Relaxed structures: GaAlPSb

Shear strain was applied to GaAlPSb between [010] and [001]. The strain is the decrease of the right angle between them, in hundredths of a radian. Indices refer to the conventional cell of the ordered crystal (Pmm2). On the tetragonal axes of the simpler crystal in which Al and Ga aren't told apart, [001] is of the type <001> and [010] is of the type <100>. Only the atoms relaxed in the strained cells.

GaAlPSb (Pmm2), +2.25% shear strain between [010] and [001], relaxed in PBEsol (VASP):
{"group": "Pm", "cell": {"a": 4.096, "b": 4.091, "c": 5.806, "beta": 91.29}, "sites": [["Al", "1a", 0.005, 0, 0.9711], ["Ga", "1b", 0.4998, 0.5, 0.5265], ["P", "1a", 0.5008, 0, 0.7507], ["Sb", "1b", 0.9945, 0.5, 0.2517]]}

GaAlPSb (Pmm2), +4.5% shear strain between [010] and [001], relaxed in PBEsol (VASP):
{"group": "Pm", "cell": {"a": 4.097, "b": 4.091, "c": 5.807, "beta": 92.58}, "sites": [["Al", "1a", 0.0102, 0, 0.9714], ["Ga", "1b", 0.4994, 0.5, 0.5266], ["P", "1a", 0.5016, 0, 0.7507], ["Sb", "1b", 0.9888, 0.5, 0.2513]]}

GaAlPSb (Pmm2), +6.75% shear strain between [010] and [001], relaxed in PBEsol (VASP):
{"group": "Pm", "cell": {"a": 4.099, "b": 4.091, "c": 5.809, "beta": 93.87}, "sites": [["Al", "1a", 0.0155, 0, 0.9719], ["Ga", "1b", 0.4989, 0.5, 0.5268], ["P", "1a", 0.5025, 0, 0.7507], ["Sb", "1b", 0.983, 0.5, 0.2506]]}
